Relaxed structures: Fe8Co5Ni3

Biaxial strain was applied to Fe8Co5Ni3 in the (001) plane. Positive strain is tensile. Indices refer to the conventional cell of the ordered crystal (P2/m). On the cubic axes of the simpler crystal in which Co and Ni aren't told apart, (001) is of the type {210}. The atoms and the rest of the lattice relaxed, so that the only stress is the imposed one.

Fe8Co5Ni3 (P2/m), -1.6% biaxial strain in the (001) plane, spin-polarized, relaxed in PBE (VASP):
{"group": "P2/m", "cell": {"a": 6.03, "b": 3.02, "c": 10.027, "beta": 96.03}, "sites": [["Co", "1e", 0.5, 0.5, 0], ["Co", "2n", 0.245, 0.5, 0.7492], ["Co", "2n", 0.3715, 0.5, 0.375], ["Fe", "2m", 0.0638, 0, 0.3123], ["Fe", "2m", 0.1884, 0, 0.9367], ["Fe", "2m", 0.3139, 0, 0.5634], ["Fe", "2m", 0.4403, 0, 0.1885], ["Ni", "1f", 0, 0.5, 0.5], ["Ni", "2n", 0.1258, 0.5, 0.1234]]}

Fe8Co5Ni3 (P2/m), -0.8% biaxial strain in the (001) plane, spin-polarized, relaxed in PBE (VASP):
{"group": "P2/m", "cell": {"a": 6.079, "b": 3.044, "c": 9.931, "beta": 96.81}, "sites": [["Co", "1e", 0.5, 0.5, 0], ["Co", "2n", 0.2455, 0.5, 0.7485], ["Co", "2n", 0.3708, 0.5, 0.3742], ["Fe", "2m", 0.0633, 0, 0.312], ["Fe", "2m", 0.1895, 0, 0.9361], ["Fe", "2m", 0.3142, 0, 0.5628], ["Fe", "2m", 0.4393, 0, 0.1881], ["Ni", "1f", 0, 0.5, 0.5], ["Ni", "2n", 0.1241, 0.5, 0.1219]]}

Fe8Co5Ni3 (P2/m), +0.8% biaxial strain in the (001) plane, spin-polarized, relaxed in PBE (VASP):
{"group": "P2/m", "cell": {"a": 6.177, "b": 3.094, "c": 9.773, "beta": 97.66}, "sites": [["Co", "1e", 0.5, 0.5, 0], ["Co", "2n", 0.2454, 0.5, 0.7477], ["Co", "2n", 0.3703, 0.5, 0.3734], ["Fe", "2m", 0.063, 0, 0.3121], ["Fe", "2m", 0.1897, 0, 0.9358], ["Fe", "2m", 0.3145, 0, 0.5622], ["Fe", "2m", 0.4392, 0, 0.1877], ["Ni", "1f", 0, 0.5, 0.5], ["Ni", "2n", 0.1232, 0.5, 0.1216]]}

Fe8Co5Ni3 (P2/m), +1.6% biaxial strain in the (001) plane, spin-polarized, relaxed in PBE (VASP):
{"group": "P2/m", "cell": {"a": 6.226, "b": 3.118, "c": 9.695, "beta": 97.91}, "sites": [["Co", "1e", 0.5, 0.5, 0], ["Co", "2n", 0.2452, 0.5, 0.7475], ["Co", "2n", 0.3702, 0.5, 0.3732], ["Fe", "2m", 0.063, 0, 0.3121], ["Fe", "2m", 0.1896, 0, 0.9358], ["Fe", "2m", 0.3144, 0, 0.562], ["Fe", "2m", 0.4392, 0, 0.1876], ["Ni", "1f", 0, 0.5, 0.5], ["Ni", "2n", 0.123, 0.5, 0.1216]]}

Fe8Co5Ni3 (P2/m), +1.6% biaxial strain in the (001) plane, other dimensions held, spin-polarized, relaxed in PBE (VASP):
{"group": "P2/m", "cell": {"a": 6.226, "b": 3.118, "c": 9.851, "beta": 97.44}, "sites": [["Co", "1e", 0.5, 0.5, 0], ["Co", "2n", 0.2453, 0.5, 0.7478], ["Co", "2n", 0.3701, 0.5, 0.3734], ["Fe", "2m", 0.063, 0, 0.3121], ["Fe", "2m", 0.1899, 0, 0.9358], ["Fe", "2m", 0.3146, 0, 0.5623], ["Fe", "2m", 0.4392, 0, 0.1878], ["Ni", "1f", 0, 0.5, 0.5], ["Ni", "2n", 0.123, 0.5, 0.1215]]}
